Zr2Ti3MoC6 (P4/mmm)

Zr2Ti3MoC6 was built from Zr2Ti3VC6 (P4/mmm; itself made from ZrTiC2 by substitution) by replacing V by Mo.

How was it computed?
r2SCAN: meta-GGA DFT (our DFT code), gave the structure
HSE06: hybrid DFT (our DFT code), relaxed for itself
PBEsol: plane-wave DFT (our DFT code), relaxed for itself

Computing times, on virtual CPUs of a shared Intel Xeon server
Method | k-points | One run
r2SCAN (our DFT code) | 10×10×2 | 51 s on 1 CPU
r2SCAN (VASP) | 10×10×2 | not given
PBEsol (our DFT code) | 10×10×2 | 38 s on 1 CPU
r2SCAN+SOC (our DFT code) | 10×10×2 | 2 min on 1 CPU
HSE06 (our DFT code) | 10×10×2 | 73 s on 4 CPUs
One run is the wall time to compute the 12-atom cell from scratch, at fixed geometry with those k-points, plus any analysis of its bands, orbitals and charges, which differs between methods.

A machine-learned potential finds that this structure, once disturbed, distorts and gains at least 7 meV per atom. The formation energy's elemental references include diamond-cubic C. HSE06 tends to make a metal's bands too wide and its moments too large, so a GGA is often nearer to measurement. The density of states is a broadened average over interpolated bands, and can be 20% or more from the value at the Fermi level itself.

Where are the atoms?
The crystal is tetragonal (P4/mmm). Its primitive cell in POSCAR format:
Zr2Ti3MoC6
1.0
3.1697 0 0
0 3.1697 0
0 0 13.3779
C Ti Mo Zr
6 3 1 2
Direct
0 0 0.6693
0.5 0.5 0.8414
0 0 0
0.5 0.5 0.1586
0 0 0.3307
0.5 0.5 0.5
0 0 0.8405
0 0 0.1595
0 0 0.5
0.5 0.5 0
0.5 0.5 0.6705
0.5 0.5 0.3295

What does the calculation predict?
Property | Method and value
Formation energy (eV/atom) | r2SCAN gives −0.796, HSE06 gives −0.746, PBEsol gives −0.703
Volume per atom (Å³) | r2SCAN gives 11.20, HSE06 gives 11.01, PBEsol gives 10.92
Bulk modulus (GPa) | PBEsol gives 263
Density of states within 0.4 eV of E_F (states/eV per atom) | r2SCAN gives 0.31, HSE06 gives 0.25, PBEsol gives 0.33

It has no band gap in r2SCAN, and the states at the Fermi level are mainly C p, Ti d and Mo d. It has none in HSE06 either. GAM in the program VASP disagrees on the formation energy, giving −0.037 eV/atom.

What is known of its stability?
At 0 K, PBEsol finds no imaginary vibration at the zone centre, though the machine-learned potential PET-MAD-S 1.6 finds it unstable, with imaginary vibration in a supercell of 48 atoms (down to 115i cm⁻¹).